Relaxed structures: Sc3In2N5

In Sc3In2N5, every In atom was replaced by Al, Ga or Y. Each began in the structure of Sc3In2N5, and the atoms and the lattice relaxed within its symmetry.

Sc3Al2N5 (I4/mmm), relaxed in PBE:
{"group": "I4/mmm", "cell": {"a": 3.118, "c": 21.434}, "sites": [["Al", "4e", 0, 0, 0.2035], ["N", "2b", 0, 0, 0.5], ["N", "4e", 0, 0, 0.1076], ["N", "4e", 0, 0, 0.2936], ["Sc", "2a", 0, 0, 0], ["Sc", "4e", 0, 0, 0.393]]}

Sc3Ga2N5 (I4/mmm), unstable to distortion according to a learned potential, relaxed in PBE:
{"group": "I4/mmm", "cell": {"a": 3.168, "c": 21.665}, "sites": [["Ga", "4e", 0, 0, 0.2023], ["N", "2b", 0, 0, 0.5], ["N", "4e", 0, 0, 0.1038], ["N", "4e", 0, 0, 0.295], ["Sc", "2a", 0, 0, 0], ["Sc", "4e", 0, 0, 0.3946]]}

Sc3Y2N5 (I4/mmm), relaxed in PBE:
{"group": "I4/mmm", "cell": {"a": 3.328, "c": 23.31}, "sites": [["N", "2b", 0, 0, 0.5], ["N", "4e", 0, 0, 0.094], ["N", "4e", 0, 0, 0.3056], ["Sc", "2a", 0, 0, 0], ["Sc", "4e", 0, 0, 0.4057], ["Y", "4e", 0, 0, 0.1955]]}

Sc3Ga2N5 (I4/mmm), held on the lattice of Sc3In2N5, relaxed in PBE:
{"group": "I4/mmm", "cell": {"a": 3.244, "c": 23.029}, "sites": [["Ga", "4e", 0, 0, 0.2041], ["N", "2b", 0, 0, 0.5], ["N", "4e", 0, 0, 0.1044], ["N", "4e", 0, 0, 0.2947], ["Sc", "2a", 0, 0, 0], ["Sc", "4e", 0, 0, 0.3939]]}
